Relaxed structures: Sr3Pd2As3

One point defect at a time was put into Sr3Pd2As3: Sr vacancy (9-fold site); Pd vacancy; As-on-Pd antisite. The perfect cell has 32 atoms. Its lattice was held, and the atoms relaxed.

Sr3Pd2As3 (P21/m), relaxed in r2SCAN:
{"group": "P2_1/m", "cell": {"a": 4.354, "b": 16.023, "c": 6.062, "beta": 111.05}, "sites": [["As", "2e", 0.2791, 0.25, 0.0582], ["As", "4f", 0.4201, 0.554, 0.3404], ["Pd", "4f", 0.145, 0.1207, 0.7899], ["Sr", "2e", 0.432, 0.75, 0.3642], ["Sr", "4f", 0.1436, 0.5928, 0.7867]]}

Sr3Pd2As3 (P21/m), relaxed in PBEsol:
{"group": "P2_1/m", "cell": {"a": 4.314, "b": 15.833, "c": 6.005, "beta": 111.05}, "sites": [["As", "2e", 0.2211, 0.75, 0.4422], ["As", "4f", 0.0821, 0.0533, 0.1637], ["Pd", "4f", 0.3546, 0.6197, 0.7096], ["Sr", "2e", 0.0683, 0.25, 0.1363], ["Sr", "4f", 0.3571, 0.0938, 0.7147]]}

A neutral Sr vacancy (9-fold site) in Sr3Pd2As3 (P21/m), 32-atom cell, relaxed in r2SCAN:
{"group": "Cm", "cell": {"a": 8.707, "b": 32.045, "c": 6.062, "beta": 111.05}, "sites": [["As", "2a", 0.4862, 0, 0.4457], ["As", "2a", 0.4885, 0.5, 0.4801], ["As", "4b", 0.2626, 0.25, 0.5504], ["As", "4b", 0.3341, 0.098, 0.8358], ["As", "4b", 0.3356, 0.4055, 0.8442], ["As", "4b", 0.4121, 0.3492, 0.1498], ["As", "4b", 0.415, 0.1509, 0.1578], ["Pd", "4b", 0.0542, 0.0635, 0.724], ["Pd", "4b", 0.0546, 0.4362, 0.7131], ["Pd", "4b", 0.1952, 0.1842, 0.2843], ["Pd", "4b", 0.1975, 0.3159, 0.286], ["Sr", "2a", 0.3495, 0, 0.8724], ["Sr", "4b", 0.0519, 0.1705, 0.7076], ["Sr", "4b", 0.0525, 0.33, 0.7093], ["Sr", "4b", 0.1915, 0.0751, 0.2841], ["Sr", "4b", 0.2023, 0.4266, 0.2889], ["Sr", "4b", 0.408, 0.2499, 0.1319]]}

A neutral Sr vacancy (9-fold site) in Sr3Pd2As3 (P21/m), 32-atom cell, relaxed in PBEsol:
{"group": "Cm", "cell": {"a": 8.628, "b": 31.666, "c": 6.005, "beta": 111.05}, "sites": [["As", "2a", 0.4864, 0.5, 0.4798], ["As", "2a", 0.4897, 0, 0.4485], ["As", "4b", 0.2625, 0.2499, 0.5499], ["As", "4b", 0.3331, 0.0985, 0.8319], ["As", "4b", 0.335, 0.4061, 0.8426], ["As", "4b", 0.4125, 0.3491, 0.1508], ["As", "4b", 0.4162, 0.1505, 0.1629], ["Pd", "4b", 0.0527, 0.4355, 0.7109], ["Pd", "4b", 0.0554, 0.0641, 0.7229], ["Pd", "4b", 0.1957, 0.1836, 0.2858], ["Pd", "4b", 0.1975, 0.3163, 0.2867], ["Sr", "2a", 0.3495, 0, 0.8717], ["Sr", "4b", 0.0515, 0.171, 0.7085], ["Sr", "4b", 0.0535, 0.3293, 0.7113], ["Sr", "4b", 0.191, 0.0749, 0.2828], ["Sr", "4b", 0.2019, 0.4264, 0.2874], ["Sr", "4b", 0.408, 0.2498, 0.132]]}

A neutral Pd vacancy in Sr3Pd2As3 (P21/m), 32-atom cell, relaxed in r2SCAN:
31
Lattice="-2.1768 5.6572 0 6.5303 5.6572 0 -4.3535 0 -16.0227" pbc="T T T"
As -4.348 0.879 -15.161
As -2.185 6.534 -15.174
Sr -4.359 4.023 -14.532
Sr 0.007 4.021 -14.532
Pd -2.175 1.635 -14.103
Pd -0.003 7.278 -14.11
As 0 8.834 -12.055
As -2.177 3.17 -12.029
Sr -2.183 6.433 -12.022
Sr 2.182 6.439 -12.018
Pd 0.003 7.374 -9.985
Pd -2.18 1.683 -9.941
Sr -0.005 4.081 -9.459
Sr 2.181 9.739 -9.445
As -2.155 6.591 -8.889
As 2.155 6.61 -8.867
As 2.181 4.833 -7.129
As -2.184 4.855 -7.124
Sr -2.199 1.674 -6.543
Sr 0.029 7.314 -6.495
Pd -0.002 4.033 -6.077
As -0.017 2.499 -4.023
Sr -2.261 4.819 -4.048
Sr 2.255 4.809 -4.027
As 2.196 8.011 -3.877
Pd 0.004 3.985 -1.969
Pd 2.174 9.647 -1.887
Sr 0.011 7.22 -1.53
Sr 4.343 7.24 -1.498
As 4.367 10.402 -0.891
As 2.165 4.684 -0.838

A neutral Pd vacancy in Sr3Pd2As3 (P21/m), 32-atom cell, relaxed in PBEsol:
31
Lattice="-2.157 5.6043 0 6.4709 5.6043 0 -4.3139 0 -15.8331" pbc="T T T"
As -4.308 0.892 -14.992
As -2.164 6.496 -15.008
Sr -4.32 3.996 -14.344
Sr 0.008 3.993 -14.344
Pd -2.154 1.627 -13.956
Pd -0.004 7.213 -13.96
As -2.159 3.142 -11.892
Sr -2.163 6.377 -11.882
Sr 2.163 6.381 -11.877
As 0.001 8.751 -11.916
Pd 0.002 7.31 -9.855
Pd -2.16 1.676 -9.816
Sr -0.006 4.053 -9.353
Sr 2.162 9.653 -9.347
As -2.139 6.549 -8.78
As 2.138 6.56 -8.765
As -2.177 4.797 -7.036
As 2.173 4.773 -7.042
Sr -2.18 1.653 -6.456
Sr 0.029 7.239 -6.412
Pd -0.003 3.996 -6.022
As -0.018 2.472 -3.974
Sr -2.241 4.771 -3.999
Sr 2.237 4.756 -3.98
As 2.177 7.929 -3.821
Pd 0.004 3.944 -1.928
Pd 2.155 9.543 -1.847
Sr 0.005 7.142 -1.527
Sr 4.311 7.16 -1.493
As 4.327 10.284 -0.872
As 2.146 4.621 -0.819

A neutral As-on-Pd antisite in Sr3Pd2As3 (P21/m), 32-atom cell, relaxed in r2SCAN:
32
Lattice="-2.1768 5.6572 0 6.5303 5.6572 0 -4.3535 0 -16.0227" pbc="T T T"
As -4.349 0.906 -15.147
As -2.177 6.559 -15.139
Sr -4.347 4.042 -14.539
Sr -0.005 4.041 -14.514
Pd -2.175 1.655 -14.095
Pd 0 7.3 -14.097
Sr 2.195 6.444 -12.051
As -0.002 8.859 -12.084
As -2.19 3.178 -12.014
Sr -2.206 6.43 -12.033
Pd -0.014 7.39 -10.05
Pd -2.184 1.621 -9.914
Sr -0.017 4.053 -9.625
Sr 2.178 9.681 -9.475
As 2.114 6.544 -8.974
As -2.146 6.602 -8.907
As -2.039 4.745 -7.236
As 2.014 4.829 -7.194
Sr -2.18 1.544 -6.561
Sr -0.018 7.317 -6.625
Pd -0.019 3.973 -6.041
As 2.209 9.498 -5.887
As 0.002 2.481 -3.982
Sr -2.163 4.927 -3.989
Sr 2.191 4.871 -4
As 2.217 8.083 -3.803
Pd 0.011 4.026 -1.938
Pd 2.185 9.661 -1.863
Sr -0.021 7.285 -1.424
Sr 4.392 7.282 -1.413
As 2.181 4.784 -0.883
As 4.366 10.415 -0.866

A neutral As-on-Pd antisite in Sr3Pd2As3 (P21/m), 32-atom cell, relaxed in PBEsol:
32
Lattice="-2.157 5.6043 0 6.4709 5.6043 0 -4.3139 0 -15.8331" pbc="T T T"
As -4.309 0.914 -14.974
As -2.157 6.511 -14.962
Sr -4.307 4.008 -14.355
Sr -0.003 4.006 -14.331
Pd -2.154 1.64 -13.938
Pd 0 7.23 -13.937
As -2.171 3.147 -11.872
Sr -2.185 6.371 -11.88
Sr 2.176 6.378 -11.904
As 0.002 8.766 -11.928
Pd -0.016 7.306 -9.897
Pd -2.163 1.626 -9.791
Sr -0.008 4.03 -9.523
Sr 2.149 9.603 -9.381
As 2.109 6.517 -8.852
As -2.139 6.591 -8.766
As -2.038 4.659 -7.185
As 2.018 4.741 -7.12
Sr -2.172 1.532 -6.461
Sr -0.007 7.226 -6.517
Pd -0.023 3.939 -5.985
As 2.186 9.461 -5.881
Sr 2.174 4.823 -3.951
As -0.001 2.455 -3.933
Sr -2.15 4.874 -3.944
As 2.196 7.998 -3.765
Pd 0.011 3.982 -1.901
Pd 2.165 9.567 -1.829
Sr -0.017 7.208 -1.43
Sr 4.347 7.204 -1.417
As 2.161 4.723 -0.867
As 4.328 10.3 -0.851
